Relaxed structures: TiSTe

In TiSTe, one Te atom in 8 was replaced by Se or I. All runs used one cell of 24 atoms, in which the atoms and the lattice relaxed.

TiSTe (P2/m), relaxed in r2SCAN+D3(BJ):
{"group": "P2/m", "cell": {"a": 6.204, "b": 3.485, "c": 6.466, "beta": 95.59}, "sites": [["S", "2n", 0.1914, 0.5, 0.2024], ["Te", "2m", 0.3028, 0, 0.7104], ["Ti", "1a", 0, 0, 0], ["Ti", "1e", 0.5, 0.5, 0]]}

TiSTe (P2/m), relaxed in HSE06+D3(BJ):
{"group": "P2/m", "cell": {"a": 6.093, "b": 3.402, "c": 6.193, "beta": 95.07}, "sites": [["S", "2n", 0.1898, 0.5, 0.2138], ["Te", "2m", 0.3044, 0, 0.6993], ["Ti", "1a", 0, 0, 0], ["Ti", "1e", 0.5, 0.5, 0]]}

Se substituting for Te in TiSTe (P2/m), 1 in 8, relaxed in r2SCAN+D3(BJ):
24
Lattice="-5.7067 0 -6.3093 6.1783 6.9635 -0.0901 6.1783 -6.9635 -0.0901" pbc="T T T"
S 1.547 -5.226 -5.117
S 1.535 -1.752 -5.098
S 1.535 1.752 -5.098
S 1.547 5.226 -5.117
Te 4.622 -3.474 -4.615
Te 4.63 0 -4.598
Te 4.622 3.474 -4.615
Te -1.547 0 -4.526
Te 2.026 -3.499 -1.898
Te 2.027 0 -1.899
Te 2.026 3.499 -1.898
Se 8.208 0 -1.722
S 5.092 -5.225 -1.387
S 5.114 -1.733 -1.391
S 5.114 1.733 -1.391
S 5.092 5.225 -1.387
Ti 9.241 -1.705 -0.162
Ti 9.241 1.705 -0.162
Ti 6.186 -3.481 -0.105
Ti 3.089 -1.749 -0.065
Ti 6.221 0 -0.118
Ti 3.089 1.749 -0.065
Ti 6.186 3.481 -0.105
Ti 0.002 0 -0.01

Se substituting for Te in TiSTe (P2/m), 1 in 8, relaxed in rVV10:
24
Lattice="-5.7628 0 -6.3393 6.2436 7.0474 -0.0948 6.2436 -7.0474 -0.0948" pbc="T T T"
S 1.57 -5.288 -5.137
S 1.558 -1.773 -5.12
S 1.558 1.773 -5.12
S 1.57 5.288 -5.137
Te 4.676 -3.516 -4.615
Te 4.684 0 -4.596
Te 4.676 3.516 -4.615
Te -1.56 0 -4.52
Te 2.045 -3.544 -1.938
Te 2.046 0 -1.937
Te 2.045 3.544 -1.938
Se 8.296 0 -1.768
S 5.144 -5.289 -1.402
S 5.164 -1.754 -1.407
S 5.164 1.754 -1.407
S 5.144 5.289 -1.402
Ti 9.339 -1.724 -0.172
Ti 9.339 1.724 -0.172
Ti 6.253 -3.523 -0.11
Ti 3.122 -1.771 -0.067
Ti 6.288 0 -0.128
Ti 3.122 1.771 -0.067
Ti 6.253 3.523 -0.11
Ti 0.005 0 -0.006

Se substituting for Te in TiSTe (P2/m), 1 in 8, relaxed in HSE06+D3(BJ):
24
Lattice="-5.638 0 -6.0796 6.0731 6.7949 -0.059 6.0731 -6.7949 -0.059" pbc="T T T"
S 1.486 -5.102 -4.827
S 1.474 -1.705 -4.821
S 1.474 1.705 -4.821
S 1.486 5.102 -4.827
Te 4.513 -3.391 -4.342
Te -1.553 0 -4.284
Te 4.515 0 -4.327
Te 4.513 3.391 -4.342
Te 1.993 -3.416 -1.879
Te 1.995 0 -1.877
Te 1.993 3.416 -1.879
Se 8.07 0 -1.699
S 5.015 -5.099 -1.375
S 5.032 -1.694 -1.38
S 5.032 1.694 -1.38
S 5.015 5.099 -1.375
Ti 6.083 -3.399 -0.07
Ti 9.085 -1.665 -0.115
Ti 6.113 0 -0.093
Ti 9.085 1.665 -0.115
Ti 6.083 3.399 -0.07
Ti 3.036 -1.708 -0.046
Ti 0.003 0 -0.004
Ti 3.036 1.708 -0.046

I substituting for Te in TiSTe (P2/m), 1 in 8, relaxed in r2SCAN+D3(BJ):
24
Lattice="-5.6467 0 -6.2853 6.2008 7.0276 -0.1702 6.2008 -7.0276 -0.1702" pbc="T T T"
Ti 6.753 0 -6.619
Ti 0.576 -3.478 -6.453
Ti 3.712 -1.804 -6.539
Ti 3.712 1.804 -6.539
Ti 0.576 3.478 -6.453
Ti 0.42 0 -6.398
S 1.644 -5.269 -5.178
S 1.659 -1.732 -5.224
S 1.659 1.732 -5.224
S 1.644 5.269 -5.178
Te 4.754 -3.519 -4.71
Te 4.735 0 -4.722
Te 4.754 3.519 -4.71
Te -1.474 0 -4.518
I 8.224 0 -2.097
Te 2.024 -3.471 -1.917
Te 1.996 0 -1.918
Te 2.024 3.471 -1.917
S 5.115 -5.259 -1.444
S 5.105 -1.744 -1.437
S 5.105 1.744 -1.437
S 5.115 5.259 -1.444
Ti 3.068 -1.758 -0.086
Ti 3.068 1.758 -0.086

I substituting for Te in TiSTe (P2/m), 1 in 8, relaxed in rVV10:
24
Lattice="-5.7156 0 -6.3254 6.2715 7.1033 -0.1668 6.2715 -7.1033 -0.1668" pbc="T T T"
Ti 6.83 0 -6.652
Ti 3.76 -1.825 -6.574
Ti 3.76 1.825 -6.574
Ti 0.582 -3.509 -6.488
Ti 0.582 3.509 -6.488
Ti 0.399 0 -6.428
S 1.676 -1.748 -5.251
S 1.676 1.748 -5.251
S 1.66 -5.325 -5.2
S 1.66 5.325 -5.2
Te 4.803 -3.557 -4.704
Te 4.788 0 -4.714
Te 4.803 3.557 -4.704
Te -1.503 0 -4.514
I 8.318 0 -2.125
Te 2.047 -3.509 -1.957
Te 2.017 0 -1.959
Te 2.047 3.509 -1.957
S 5.173 -5.315 -1.455
S 5.173 5.315 -1.455
S 5.16 -1.762 -1.449
S 5.16 1.762 -1.449
Ti 3.098 -1.78 -0.088
Ti 3.098 1.78 -0.088

I substituting for Te in TiSTe (P2/m), 1 in 8, relaxed in HSE06+D3(BJ):
24
Lattice="-5.5649 0 -6.0639 6.076 6.8498 -0.1328 6.076 -6.8498 -0.1328" pbc="T T T"
Ti 6.589 0 -6.324
Ti 0.528 -3.398 -6.196
Ti 0.528 3.398 -6.196
Ti -2.548 -1.719 -6.129
Ti 0.394 0 -6.144
Ti -2.548 1.719 -6.129
S 1.573 -5.135 -4.895
S 1.581 -1.693 -4.932
S 1.581 1.693 -4.932
S 1.573 5.135 -4.895
Te 4.621 -3.424 -4.431
Te 4.601 0 -4.441
Te 4.621 3.424 -4.431
Te -1.478 0 -4.278
I 8.052 0 -2.029
Te 1.988 -3.382 -1.902
Te 1.97 0 -1.898
Te 1.988 3.382 -1.902
S 5.019 -5.131 -1.432
S 5.017 -1.701 -1.427
S 5.017 1.701 -1.427
S 5.019 5.131 -1.432
Ti 9.154 -1.742 -0.205
Ti 9.154 1.742 -0.205
